Trigonal Al13P2 from first principles

Al13P2 was modelled from B13N2 (R-3m) by replacing N by P, then replacing B by Al.

Method
Structure relaxed by r2SCAN in the program VASP. Relaxed separately: PBEsol (VASP) and the machine-learned potential PET-MAD-S 1.6.

Computing times, on virtual CPUs of a shared Intel Xeon server
Method | k-points | One run
r2SCAN (VASP) | 5×5×5 | not given
r2SCAN (GPAW) | 5×5×5 | 7.3 min on 6 CPUs
PBEsol (VASP) | 5×5×5 | not given
r2SCAN-L (VASP) | 5×5×5 | not given
HSE06 (VASP) | 6×6×6 | not given
PET-MAD-S 1.6 | n/a | under 1 s on 1 CPU
One run is the wall time to compute the 15-atom cell from scratch, at fixed geometry with those k-points, plus any analysis of its bands, orbitals and charges, which differs between methods. HSE06 (VASP) takes its exact exchange from every second k-point along each axis.

A machine-learned potential finds that this structure, once disturbed, distorts and gains at least 68 meV per atom. The formation energy's elemental references include orthorhombic P. The density of states is a broadened average over interpolated bands, and can be 20% or more from the value at the Fermi level itself.

Structure
data_Al13P2
_symmetry_space_group_name_H-M 'R-3m'
_symmetry_Int_Tables_number 166
_cell_length_a 8.246
_cell_length_b 8.246
_cell_length_c 18.597
_cell_angle_alpha 90
_cell_angle_beta 90
_cell_angle_gamma 120
loop_
_atom_site_label
_atom_site_fract_x
_atom_site_fract_y
_atom_site_fract_z
Al1 0 0 0
Al2 0.1094 0.2189 0.3864
Al3 0.164 0.328 0.1413
P1 0 0 0.1228

Stability
At 0 K, PET-MAD-S 1.6 finds it unstable, with imaginary vibration at the zone centre (down to 147i cm⁻¹). In r2SCAN it is unstable against its elements.

Properties
Property | r2SCAN | PBEsol | PET-MAD-S 1.6
Formation energy (eV/atom) | 0.136 | 0.220 | 0.127
Volume per atom (Å³) | 24.33 | 24.28 | 24.42
Bulk modulus (GPa) | n/a | n/a | 54
Density of states within 0.4 eV of E_F (states/eV per atom) | 0.35 | 0.35 | n/a

It has no band gap in r2SCAN, and the states at the Fermi level are mainly Al p and Al s. It has none in HSE06 either.